Crystal record: Na3V2FeO6 (C2/m)

The starting structure is that of Li3V2FeO6 (C2/m), with Li replaced by Na.

VASP relaxed the atoms and the lattice in PBE+U, with PBE PAW potentials (O, Na_pv, V_pv, Fe_pv), a 520 eV cutoff, Gaussian smearing of 0.05 eV, U = 3.25 eV on V d, U = 5.3 eV on Fe d and 8×4×2 k-points along the computed cell's own vectors. r2SCAN was run once at that geometry, with no U, from the same starting spins. The spins are collinear and spin–orbit coupling is left out, so no moment has an orbital part. An atom's moment is the part within a sphere round it, so the atoms' moments needn't add up to the cell's. In a test, such moments on V to Ni lay typically 0.2 to 0.4 μB from measured ordered moments. In a test, a search of spin orders like the one below ended with antiparallel spins for three in four known antiferromagnets, and with parallel ones for seven in eight ferromagnets.

Computing times, on virtual CPUs of a shared server
Method | k-points | Work | Runs | Total CPU time
PBE+U (VASP) | 8×4×2 | 1 cell of 24 atoms, relaxed | 11 | 9.8 h
r2SCAN (VASP) | 8×4×2 | 1 cell of 24 atoms, fixed geometry | 1 | 1.8 h
A total includes any relaxation, mostly from another method's geometry, and further runs for band edges, spin states, other properties or references, whose cells and meshes can differ.

The PBE+U formation energy is against the pure elements, each relaxed by the same method but with no U on V or Fe. It includes the fitted corrections of Wang et al. (2021) that the Materials Project uses: −0.687 eV for each O, −1.700 eV for each V and −2.256 eV for each Fe. In a test on known compounds, such values lay typically 0.05 eV per atom from measured enthalpies, and over 0.18 in one case of ten. It doesn't show whether the crystal is stable against other compounds.

The crystal is monoclinic (C2/m). Its 24-atom cell in extended XYZ format, in Å:
24
Lattice="0 3.0551 0 -1.7292 0 6.2434 12.2855 0 5.7423" pbc="T T T"
O 3.284 0 5.379
O 0.265 1.528 6.857
O 1.522 1.528 3.378
O 3.756 0 2.615
O -0.239 0 1.38
O 5.517 1.528 4.613
O 10.291 1.528 5.128
O 7.272 0 6.607
O 6.801 0 9.371
O 9.034 1.528 8.607
O 5.04 1.528 7.373
O 10.795 0 10.606
Na -0.865 1.528 3.122
Na 2.656 1.528 7.116
Na 0.893 0 5.12
Na 6.143 0 2.871
Na 9.663 0 6.866
Na 7.9 1.528 4.869
V 3.529 1.528 3.996
V 1.749 0 1.997
V 8.807 0 9.988
V 7.027 1.528 7.99
Fe 0 1.528 0
Fe 5.278 0 5.993

Spin moments in μB, in the same order of atoms:
PBE+U: −0.09 0.09 0.00 0.00 0.18 −0.18 0.09 −0.09 0.00 0.00 −0.18 0.18 0.00 0.00 0.00 0.00 0.00 0.00 1.86 −1.86 −1.86 1.86 4.26 −4.26
r2SCAN: −0.12 0.12 0.02 −0.02 0.21 −0.21 0.12 −0.12 −0.02 0.02 −0.21 0.21 0.00 0.00 0.00 0.00 0.00 0.00 1.76 −1.76 −1.76 1.76 4.06 −4.06

Net spin moment of the 24-atom cell: PBE+U gives 0.00 μB, r2SCAN gives 0.00 μB
Formation energy: PBE+U gives −2.170 eV/atom
Volume: PBE+U gives 11.03 Å³ per atom

In PBE+U the state given has antiparallel spins that cancel, and a gap at the computed k-points. Its spins started with sizes of 3 μB on V and 5 μB on Fe. The cell was doubled to hold this order. The crystal was first relaxed from a start with parallel spins, and two other patterns of signs were then tried at that geometry. The lower lay 252 meV per atom of Fe or V below the first state, so it was relaxed in its turn and is the one given. The first had parallel spins, with a net moment of 18.00 μB for this cell. An order that wasn't tried may lie lower. The relaxation kept the symmetry of the atoms and their starting spins. Any distortions of under 0.02 Å were then averaged out.